Trigonal W3TeO12 from first principles

W3TeO12 was modelled from TeO3 (R-3c) by replacing 75% of the Te by W in an ordered pattern.

How was it computed?
We optimised the atoms and lattice with plane-wave r2SCAN in VASP, keeping the symmetry. We then ran the hybrid HSE06 (VASP) on the result. For comparison we relaxed it with PBEsol (VASP) and the machine-learned potential MACE-MPA-0.

Computing times, on virtual CPUs of a shared AMD EPYC server
Method | k-points | One run
r2SCAN (VASP) | 6×6×6 | 3.4 min on 6 CPUs
PBEsol (VASP) | 6×6×6 | 4 min on 2 CPUs
HSE06 (VASP) | 3×3×3 | 15 min on 12 CPUs
MACE-MPA-0 | n/a | under 1 s on 1 CPU
One run is the wall time to compute the 16-atom cell from scratch, at fixed geometry with those k-points, plus any analysis of its bands, orbitals and charges, which differs between methods.

Spin-orbit coupling is left out of the properties listed below, though the crystal holds Te and W. Optical values are for the mean permittivity over polarisations, from direct transitions, broadened by 0.1 eV or more, and lack excitons, local fields and phonons. They have a k-mesh of their own (8×8×8), which can leave them a few per cent off. For HSE06 they come from the transitions of r2SCAN, all moved by the difference between the direct gaps, which can jump by a few tenths of an eV where that gap changes its k-point or its bands. The onset of absorption is not the band gap. In tests on known crystals, it was typically 23% too low in PBEsol and 8% too low in r2SCAN, but 9% too high with the hybrid HSE06. In tests on transparent crystals, the index at 589 nm was typically 11% too high in PBEsol and 6% too high in r2SCAN, and 3 or 4% off with the hybrid HSE06. In tests on known crystals, the index and extinction at 193 nm were typically 0.1 off, and at times 0.6. A method whose gap is too narrow can find absorption in a crystal that is really transparent at that wavelength.

Where are the atoms?
Trigonal, R-3 (No. 148, hexagonal axes), with a = 5.153 Å, c = 26.301 Å
O 18f (0.0028, 0.4056, 0.1252), 18f (0.3347, 0.2484, 0.0420)
W 6c (0, 0, 0.2489), 3a (0, 0, 0)
Te 3b (0, 0, 1/2)

Te has 6 O at 1.90 Å; W has 6 O at 1.90 to 1.91 Å.

What does the calculation predict?
Property | Method and value
Band gap (eV) | r2SCAN gives 2.32, HSE06 gives 3.19, PBEsol gives 1.91
Formation energy (eV/atom) | r2SCAN gives −1.965, PBEsol gives −1.877
Volume per atom (Å³) | r2SCAN gives 12.60, PBEsol gives 12.80, MACE-MPA-0 gives 13.28
Onset of strong absorption (10 per μm), in eV | r2SCAN gives 2.89, HSE06 gives 3.69, PBEsol gives 2.52
Reflectance at 589 nm (%) | r2SCAN gives 23.3, HSE06 gives 19.0, PBEsol gives 28.8
Refractive index at 589 nm | r2SCAN gives 2.86, HSE06 gives 2.55, PBEsol gives 3.32
Extinction coefficient at 193 nm | r2SCAN gives 1.28, HSE06 gives 1.62, PBEsol gives 0.98

In r2SCAN the valence edge is mainly O p; the conduction edge is mainly W d.

What is known of its stability?
At 0 K, MACE-MPA-0 finds no imaginary vibration in a supercell of 64 atoms.